Relaxed structures: SiO2

The outermost plane of O on both faces of a (110) film of SiO2 was replaced by S or Se. The film has 24 atoms in its cell. They relaxed, at the in-plane lattice that an earlier step gave it.

A (110) film of SiO2, about 12 Å thick, relaxed in PBE (Quantum ESPRESSO):
24
Lattice="6.7366 0.0039 0 -1.9091 4.6946 0 0 0 25.2349" pbc="T T F"
O 2.462 1.687 6.662
Si 3.059 0.601 7.547
O 4.591 0.551 8.072
O 0.334 4.097 8.265
Si 5.481 0.538 9.44
O 4.638 4.01 9.39
Si -0.54 3.561 9.528
O -0.45 1.94 9.581
O 4.511 0.325 10.726
O 0.076 4.165 10.909
Si 3.235 0.138 11.709
O 2.773 1.599 12.25
O 1.726 3.909 12.984
Si 2.415 2.539 13.526
O 3.775 2.934 14.326
O 1.37 1.783 14.509
O 5.705 1.708 15.654
Si 4.639 2.931 15.707
Si 0.526 1.259 15.795
O -1.293 4.334 15.845
O 3.638 2.705 16.97
O 1.155 1.889 17.163
Si 2.217 2.994 17.688
O 1.887 4.188 18.573

A (110) film of SiO2, about 12 Å thick, with S for the outermost O, relaxed in PBE (Quantum ESPRESSO):
24
Lattice="6.7366 0.0039 0 -1.9091 4.6946 0 0 0 24.9106" pbc="T T F"
S 2.444 1.552 5.757
Si 3.102 0.481 7.236
O 4.577 0.58 7.911
O 0.348 4.099 8.11
O 4.635 4.047 9.205
Si 5.464 0.563 9.28
O -0.475 1.968 9.432
Si -0.549 3.589 9.368
O 4.506 0.322 10.568
O 0.056 4.201 10.75
Si 3.224 0.158 11.548
O 2.781 1.627 12.087
O 1.7 3.923 12.824
Si 2.408 2.562 13.362
O 3.765 2.974 14.161
O 1.376 1.784 14.342
O 5.704 1.745 15.479
Si 4.625 2.958 15.543
Si 0.521 1.288 15.631
O -1.316 4.362 15.706
O 3.626 2.697 16.8
O 1.145 1.92 17
Si 2.27 2.879 17.675
S 1.994 4.105 19.154

A (110) film of SiO2, about 12 Å thick, with Se for the outermost O, relaxed in PBE (Quantum ESPRESSO):
24
Lattice="6.7366 0.0039 0 -1.9091 4.6946 0 0 0 24.9106" pbc="T T F"
Se 2.464 1.583 5.583
Si 3.122 0.46 7.207
O 4.583 0.562 7.915
O 0.333 4.116 8.093
O 4.639 4.044 9.222
Si 5.473 0.565 9.282
O -0.461 1.969 9.41
Si -0.541 3.591 9.361
O 4.518 0.349 10.578
O 0.079 4.192 10.74
Si 3.231 0.166 11.548
O 2.765 1.628 12.085
O 1.711 3.935 12.825
Si 2.398 2.563 13.363
O 3.755 2.952 14.171
O 1.348 1.795 14.333
O 5.692 1.736 15.501
Si 4.618 2.953 15.55
Si 0.514 1.284 15.628
O -1.317 4.357 15.689
O 3.626 2.719 16.818
O 1.153 1.903 16.996
Si 2.27 2.849 17.704
Se 1.958 4.112 19.328
